Relaxed structures: TiN

A uniaxial stress strained TiN along [110]. Positive strain is tensile. The atoms and the rest of the lattice relaxed, so that the only stress is the imposed one.

TiN (Fm-3m), -1% uniaxial strain along [110], relaxed in PBEsol (Quantum ESPRESSO):
{"group": "Immm", "cell": {"a": 2.943, "b": 2.983, "c": 4.211}, "sites": [["N", "2c", 0, 0, 0.5], ["Ti", "2a", 0, 0, 0]]}

TiN (Fm-3m), -1% uniaxial strain along [110], relaxed in PBE (GPAW):
{"group": "Immm", "cell": {"a": 2.977, "b": 3.017, "c": 4.259}, "sites": [["N", "2c", 0, 0, 0.5], ["Ti", "2a", 0, 0, 0]]}

TiN (Fm-3m), -1% uniaxial strain along [110], relaxed in r2SCAN (VASP):
{"group": "Immm", "cell": {"a": 2.968, "b": 3.008, "c": 4.248}, "sites": [["N", "2c", 0, 0, 0.5], ["Ti", "2a", 0, 0, 0]]}

TiN (Fm-3m), -0.5% uniaxial strain along [110], relaxed in PBEsol (Quantum ESPRESSO):
{"group": "Immm", "cell": {"a": 2.958, "b": 2.978, "c": 4.208}, "sites": [["N", "2c", 0, 0, 0.5], ["Ti", "2a", 0, 0, 0]]}

TiN (Fm-3m), -0.5% uniaxial strain along [110], relaxed in PBE (GPAW):
{"group": "Immm", "cell": {"a": 2.992, "b": 3.012, "c": 4.256}, "sites": [["N", "2c", 0, 0, 0.5], ["Ti", "2a", 0, 0, 0]]}

TiN (Fm-3m), -0.5% uniaxial strain along [110], relaxed in r2SCAN (VASP):
{"group": "Immm", "cell": {"a": 2.983, "b": 3.003, "c": 4.244}, "sites": [["N", "2c", 0, 0, 0.5], ["Ti", "2a", 0, 0, 0]]}

TiN (Fm-3m), +0.5% uniaxial strain along [110], relaxed in PBEsol (Quantum ESPRESSO):
{"group": "Immm", "cell": {"a": 2.968, "b": 2.988, "c": 4.201}, "sites": [["N", "2c", 0, 0, 0.5], ["Ti", "2a", 0, 0, 0]]}

TiN (Fm-3m), +0.5% uniaxial strain along [110], relaxed in PBE (GPAW):
{"group": "Immm", "cell": {"a": 3.002, "b": 3.022, "c": 4.249}, "sites": [["N", "2c", 0, 0, 0.5], ["Ti", "2a", 0, 0, 0]]}

TiN (Fm-3m), +0.5% uniaxial strain along [110], relaxed in r2SCAN (VASP):
{"group": "Immm", "cell": {"a": 2.994, "b": 3.013, "c": 4.236}, "sites": [["N", "2c", 0, 0, 0.5], ["Ti", "2a", 0, 0, 0]]}

TiN (Fm-3m), +1% uniaxial strain along [110], relaxed in PBEsol (Quantum ESPRESSO):
{"group": "Immm", "cell": {"a": 2.963, "b": 3.003, "c": 4.198}, "sites": [["N", "2c", 0, 0, 0.5], ["Ti", "2a", 0, 0, 0]]}

TiN (Fm-3m), +1% uniaxial strain along [110], relaxed in PBE (GPAW):
{"group": "Immm", "cell": {"a": 2.998, "b": 3.037, "c": 4.246}, "sites": [["N", "2c", 0, 0, 0.5], ["Ti", "2a", 0, 0, 0]]}

TiN (Fm-3m), +1% uniaxial strain along [110], relaxed in r2SCAN (VASP):
{"group": "Immm", "cell": {"a": 2.99, "b": 3.028, "c": 4.233}, "sites": [["N", "2c", 0, 0, 0.5], ["Ti", "2a", 0, 0, 0]]}

TiN (Fm-3m), +1% uniaxial strain along [110], other dimensions held, relaxed in PBEsol (Quantum ESPRESSO):
{"group": "Immm", "cell": {"a": 2.973, "b": 3.003, "c": 4.205}, "sites": [["N", "2c", 0, 0, 0.5], ["Ti", "2a", 0, 0, 0]]}

TiN (Fm-3m), +1% uniaxial strain along [110], other dimensions held, relaxed in PBE (GPAW):
{"group": "Immm", "cell": {"a": 3.007, "b": 3.037, "c": 4.253}, "sites": [["N", "2c", 0, 0, 0.5], ["Ti", "2a", 0, 0, 0]]}

TiN (Fm-3m), +1% uniaxial strain along [110], other dimensions held, relaxed in r2SCAN (VASP):
{"group": "Immm", "cell": {"a": 2.998, "b": 3.028, "c": 4.24}, "sites": [["N", "2c", 0, 0, 0.5], ["Ti", "2a", 0, 0, 0]]}
